Computed properties of NaSr2OsS6 (Fm-3m)

The starting structure is that of Ba2NaOsO6 (Fm-3m), with Ba replaced by Sr and O replaced by S.

Method
Structure relaxed by PBEsol in the program GPAW. Relaxed separately: the machine-learned potential SevenNet-l3i5.

Computing times, on virtual CPUs of a shared server
Method | k-points | One run
PBEsol (GPAW) | 6×6×6 | 1.9 min on 2 CPUs
SevenNet-l3i5 | n/a | under 1 s on 1 CPU
One run is the wall time to compute the 10-atom cell from scratch, at fixed geometry with those k-points, plus any analysis of its bands, orbitals and charges, which differs between methods.

A machine-learned potential finds that this structure, once disturbed, distorts and gains at least 174 meV per atom. The density of states is a broadened average over interpolated bands, and can be 20% or more from the value at the Fermi level itself. The formation energy's elemental references include the S8 molecule.

Structure
Cubic, Fm-3m (No. 225), with a = 9.590 Å
Na 4b (0, 0, 1/2)
S 24e (0, 0, 0.240)
Sr 8c (1/4, 1/4, 1/4)
Os 4a (0, 0, 0)

Stability
At 0 K, SevenNet-l3i5 finds it unstable, with imaginary vibration at the zone centre (down to 126i cm⁻¹).

Properties
Formation energy (eV/atom): PBEsol gives −0.780, SevenNet-l3i5 gives −0.725
Volume per atom (Å³): PBEsol gives 22.05, SevenNet-l3i5 gives 24.11
Density of states at E_F (states/eV per atom): PBEsol gives 0.88

It has no band gap in PBEsol, and the states at the Fermi level are mainly S p and Os d.